Trigonal Mg2Pt2TlHgSi2 from first principles

This crystal was derived from MgPtHgSi (P63mc; itself made from Mg2PtSi by substitution) by making a 1 + 1 superlattice of Hg and Tl (0001) planes.

We optimised the atoms and lattice with plane-wave PBE in VASP, keeping the symmetry. We then ran LAK (VASP) on the result. For comparison we relaxed it with the machine-learned potential PET-OMAD-S.

Computing times, on virtual CPUs of a shared server
Method | k-points | One run
PBE (VASP) | 10×10×4 | 3.3 min on 1 CPU
LAK (VASP) | 10×10×4 | 5.1 min on 2 CPUs
PET-OMAD-S | n/a | under 1 s on 1 CPU
One run is the wall time to compute the 8-atom cell from scratch, at fixed geometry with those k-points, plus any analysis of its bands, orbitals and charges, which differs between methods.

The cell's proportions changed by 25% as it relaxed. A machine-learned potential finds that this structure, once disturbed, distorts and gains at least 20 meV per atom. The density of states is a broadened average over interpolated bands, and can be 20% or more from the value at the Fermi level itself.

Formation energy (eV/atom): PBE gives −0.343, PET-OMAD-S gives −0.380
Volume per atom (Å³): PBE gives 20.83, PET-OMAD-S gives 19.66
Density of states within 0.4 eV of E_F (states/eV per atom): PBE gives 0.33, LAK gives 0.29

It has no band gap in PBE.

At 0 K, PET-OMAD-S finds it unstable against strain.

{"space_group": "P3m1 (No. 156)", "abc_angstrom": [4.199, 4.199, 10.915], "angles": [90, 90, 120], "sites": [["Mg", "1b", 0.3333, 0.6667, 0.3611], ["Mg", "1c", 0.6667, 0.3333, 0.9289], ["Si", "1a", 0, 0, 0.2307], ["Si", "1a", 0, 0, 0.7828], ["Pt", "1c", 0.6667, 0.3333, 0.2249], ["Pt", "1b", 0.3333, 0.6667, 0.8056], ["Tl", "1c", 0.6667, 0.3333, 0.5961], ["Hg", "1b", 0.3333, 0.6667, 0.0699]]}